Relaxed structures: VMn3Ge2C2

In VMn3Ge2C2, every V atom was replaced by Mo or Ta. Each began in the structure of VMn3Ge2C2, and the atoms and the lattice relaxed within its symmetry.

VMn3Ge2C2 (P3m1), spin-polarized, relaxed in BEEF-vdW (VASP):
{"group": "P3m1", "cell": {"a": 2.985, "c": 11.853}, "sites": [["C", "1c", "2/3", "1/3", 0.4182], ["C", "1c", "2/3", "1/3", 0.9109], ["Ge", "1a", 0, 0, 0.6655], ["Ge", "1b", "1/3", "2/3", 0.1704], ["Mn", "1a", 0, 0, 0.3332], ["Mn", "1b", "1/3", "2/3", 0.5038], ["Mn", "1b", "1/3", "2/3", 0.8272], ["V", "1a", 0, 0, 0.0024]]}

VMn3Ge2C2 (P3m1), spin-polarized, relaxed in r2SCAN+rVV10 (our DFT code):
{"group": "P3m1", "cell": {"a": 2.971, "c": 11.747}, "sites": [["C", "1c", "2/3", "1/3", 0.4183], ["C", "1c", "2/3", "1/3", 0.913], ["Ge", "1a", 0, 0, 0.6648], ["Ge", "1b", "1/3", "2/3", 0.1699], ["Mn", "1a", 0, 0, 0.3318], ["Mn", "1b", "1/3", "2/3", 0.5054], ["Mn", "1b", "1/3", "2/3", 0.8249], ["V", "1a", 0, 0, 0.0034]]}

MoMn3Ge2C2 (P3m1), spin-polarized, relaxed in PBEsol (our DFT code):
{"group": "P3m1", "cell": {"a": 2.972, "c": 11.774}, "sites": [["C", "1c", "2/3", "1/3", 0.4209], ["C", "1c", "2/3", "1/3", 0.8984], ["Ge", "1a", 0, 0, 0.6632], ["Ge", "1b", "1/3", "2/3", 0.1789], ["Mn", "1a", 0, 0, 0.338], ["Mn", "1b", "1/3", "2/3", 0.5041], ["Mn", "1b", "1/3", "2/3", 0.8239], ["Mo", "1a", 0, 0, 0.0042]]}

MoMn3Ge2C2 (P3m1), spin-polarized, relaxed in r2SCAN+rVV10 (our DFT code):
{"group": "P3m1", "cell": {"a": 3.013, "c": 11.799}, "sites": [["C", "1c", "2/3", "1/3", 0.4206], ["C", "1c", "2/3", "1/3", 0.9033], ["Ge", "1a", 0, 0, 0.6633], ["Ge", "1b", "1/3", "2/3", 0.1769], ["Mn", "1a", 0, 0, 0.3361], ["Mn", "1b", "1/3", "2/3", 0.5058], ["Mn", "1b", "1/3", "2/3", 0.8193], ["Mo", "1a", 0, 0, 0.0062]]}

TaMn3Ge2C2 (P3m1), spin-polarized, relaxed in PBEsol (our DFT code):
{"group": "P3m1", "cell": {"a": 3.006, "c": 11.775}, "sites": [["C", "1c", "2/3", "1/3", 0.4225], ["C", "1c", "2/3", "1/3", 0.8927], ["Ge", "1a", 0, 0, 0.662], ["Ge", "1b", "1/3", "2/3", 0.1846], ["Mn", "1a", 0, 0, 0.3408], ["Mn", "1b", "1/3", "2/3", 0.504], ["Mn", "1b", "1/3", "2/3", 0.821], ["Ta", "1a", 0, 0, 0.0039]]}

TaMn3Ge2C2 (P3m1), spin-polarized, relaxed in BEEF-vdW (VASP):
{"group": "P3m1", "cell": {"a": 3.057, "c": 11.944}, "sites": [["C", "1c", "2/3", "1/3", 0.4217], ["C", "1c", "2/3", "1/3", 0.8976], ["Ge", "1a", 0, 0, 0.6624], ["Ge", "1b", "1/3", "2/3", 0.1827], ["Mn", "1a", 0, 0, 0.34], ["Mn", "1b", "1/3", "2/3", 0.5043], ["Mn", "1b", "1/3", "2/3", 0.8192], ["Ta", "1a", 0, 0, 0.0036]]}

TaMn3Ge2C2 (P3m1), spin-polarized, relaxed in r2SCAN+rVV10 (our DFT code):
{"group": "P3m1", "cell": {"a": 3.05, "c": 11.806}, "sites": [["C", "1c", "2/3", "1/3", 0.4219], ["C", "1c", "2/3", "1/3", 0.9014], ["Ge", "1a", 0, 0, 0.6615], ["Ge", "1b", "1/3", "2/3", 0.1822], ["Mn", "1a", 0, 0, 0.3385], ["Mn", "1b", "1/3", "2/3", 0.506], ["Mn", "1b", "1/3", "2/3", 0.8154], ["Ta", "1a", 0, 0, 0.0047]]}

TaMn3Ge2C2 (P3m1), spin-polarized, relaxed in HSE06 (our DFT code) (doubtful):
{"group": "P3m1", "cell": {"a": 3.097, "c": 12.806}, "sites": [["C", "1c", "2/3", "1/3", 0.4141], ["C", "1c", "2/3", "1/3", 0.9186], ["Ge", "1a", 0, 0, 0.6623], ["Ge", "1b", "1/3", "2/3", 0.1748], ["Mn", "1a", 0, 0, 0.3278], ["Mn", "1b", "1/3", "2/3", 0.5], ["Mn", "1b", "1/3", "2/3", 0.8251], ["Ta", "1a", 0, 0, 0.0088]]}
